Relaxed structures: NbP

One point defect at a time was put into NbP: P vacancy; P interstitial; O interstitial. The perfect cell has 36 atoms. Its lattice was held, and the atoms relaxed.

A neutral P vacancy in NbP (P-6m2), 36-atom cell, relaxed in PBEsol (VASP):
{"group": "R3m", "cell": {"a": 9.874, "c": 19.921}, "sites": [["Nb", "9b", 0.1103, 0.2207, 0.8621], ["Nb", "9b", 0.1104, 0.5552, 0.8607], ["Nb", "9b", 0.1106, 0.2212, 0.6937], ["Nb", "9b", 0.1109, 0.2217, 0.5279], ["Nb", "9b", 0.1111, 0.2222, 0.0281], ["Nb", "9b", 0.1111, 0.5556, 0.0275], ["P", "3a", 0, 0, 0.1111], ["P", "3a", 0, 0, 0.2775], ["P", "3a", 0, 0, 0.4444], ["P", "3a", 0, 0, 0.6125], ["P", "3a", 0, 0, 0.9435], ["P", "18c", 0.0007, 0.334, 0.6111], ["P", "18c", 0.0033, 0.3365, 0.4445]]}

A neutral P interstitial in NbP (P-6m2), 36-atom cell, relaxed in PBEsol (VASP):
{"group": "R3m", "cell": {"a": 9.874, "c": 19.921}, "sites": [["Nb", "9b", 0.2156, 0.1078, 0.92], ["Nb", "9b", 0.2166, 0.1083, 0.7483], ["Nb", "9b", 0.2209, 0.4419, 0.2497], ["Nb", "9b", 0.2215, 0.4429, 0.7513], ["Nb", "9b", 0.2217, 0.4433, 0.9184], ["Nb", "9b", 0.2217, 0.4435, 0.0858], ["P", "3a", 0, 0, 0.5019], ["P", "9b", 0.0785, 0.5393, 0.1675], ["P", "9b", 0.1086, 0.5543, 0.3331], ["P", "9b", 0.1094, 0.2188, 0.1681], ["P", "9b", 0.1104, 0.5552, 0.6695], ["P", "9b", 0.1105, 0.2211, 0.8342], ["P", "9b", 0.1109, 0.2218, 0.3342]]}

A neutral O interstitial in NbP (P-6m2), 36-atom cell, relaxed in PBEsol (VASP):
{"group": "R3m", "cell": {"a": 9.874, "c": 19.921}, "sites": [["Nb", "9b", 0.217, 0.4339, 0.2488], ["Nb", "9b", 0.2194, 0.1097, 0.7472], ["Nb", "9b", 0.2197, 0.1099, 0.0826], ["Nb", "9b", 0.2215, 0.1108, 0.9153], ["Nb", "9b", 0.2219, 0.4437, 0.9158], ["Nb", "9b", 0.2222, 0.1111, 0.4169], ["O", "3a", 0, 0, 0.5818], ["P", "9b", 0.1005, 0.5503, 0.1628], ["P", "9b", 0.1006, 0.5503, 0.3341], ["P", "9b", 0.1095, 0.2191, 0.3333], ["P", "9b", 0.1098, 0.2196, 0.1655], ["P", "9b", 0.111, 0.222, 0.8318], ["P", "9b", 0.111, 0.5555, 0.6658]]}
